Relaxed structures: Cs2Pb2Cl3I3

Hydrostatic pressure was applied to Cs2Pb2Cl3I3. The atoms and the lattice relaxed at each pressure.

Cs2Pb2Cl3I3 (Pmm2), at 0.5 GPa, relaxed in PBE (GPAW):
{"group": "Pmm2", "cell": {"a": 5.991, "b": 8.473, "c": 8.639}, "sites": [["Cl", "1c", 0.5, 0, 0.0481], ["Cl", "2g", 0, 0.2274, 0.28], ["Cs", "1c", 0.5, 0, 0.4575], ["Cs", "1d", 0.5, 0.5, 0.9637], ["I", "1d", 0.5, 0.5, 0.4098], ["I", "2g", 0, 0.2514, 0.7627], ["Pb", "1a", 0, 0, 0.0471], ["Pb", "1b", 0, 0.5, 0.4884]]}

Cs2Pb2Cl3I3 (Pmm2), at 1 GPa, relaxed in PBE (GPAW):
{"group": "Pmm2", "cell": {"a": 5.93, "b": 8.404, "c": 8.575}, "sites": [["Cl", "1c", 0.5, 0, 0.0465], ["Cl", "2g", 0, 0.2265, 0.2826], ["Cs", "1c", 0.5, 0, 0.461], ["Cs", "1d", 0.5, 0.5, 0.961], ["I", "1d", 0.5, 0.5, 0.4048], ["I", "2g", 0, 0.2504, 0.763], ["Pb", "1a", 0, 0, 0.0471], ["Pb", "1b", 0, 0.5, 0.4884]]}

Cs2Pb2Cl3I3 (Pmm2), at 1.5 GPa, relaxed in PBE (GPAW):
{"group": "Pmm2", "cell": {"a": 5.875, "b": 8.344, "c": 8.52}, "sites": [["Cl", "1c", 0.5, 0, 0.0451], ["Cl", "2g", 0, 0.2253, 0.2851], ["Cs", "1c", 0.5, 0, 0.4641], ["Cs", "1d", 0.5, 0.5, 0.9581], ["I", "1d", 0.5, 0.5, 0.3998], ["I", "2g", 0, 0.2495, 0.7632], ["Pb", "1a", 0, 0, 0.0474], ["Pb", "1b", 0, 0.5, 0.4888]]}
